Relaxed structures: MgCrO4

In MgCrO4, every Cr atom was replaced by Mo or W. Each began in the structure of MgCrO4, and the atoms and the lattice relaxed within its symmetry.

MgWO4 (I41/amd), relaxed in PBEsol (VASP):
{"group": "I4_1/amd", "origin": 2, "cell": {"a": 6.736, "c": 6.71}, "sites": [["Mg", "4b", 0, 0.25, 0.375], ["O", "16h", 0, 0.0371, 0.716], ["W", "4a", 0, 0.25, 0.875]]}

MgMoO4 (I41/amd), held on the lattice of MgCrO4, relaxed in PBEsol (VASP):
{"group": "I4_1/amd", "origin": 2, "cell": {"a": 6.64, "c": 6.089}, "sites": [["Mg", "4b", 0, 0.25, 0.375], ["Mo", "4a", 0, 0.25, 0.875], ["O", "16h", 0, 0.0391, 0.7029]]}
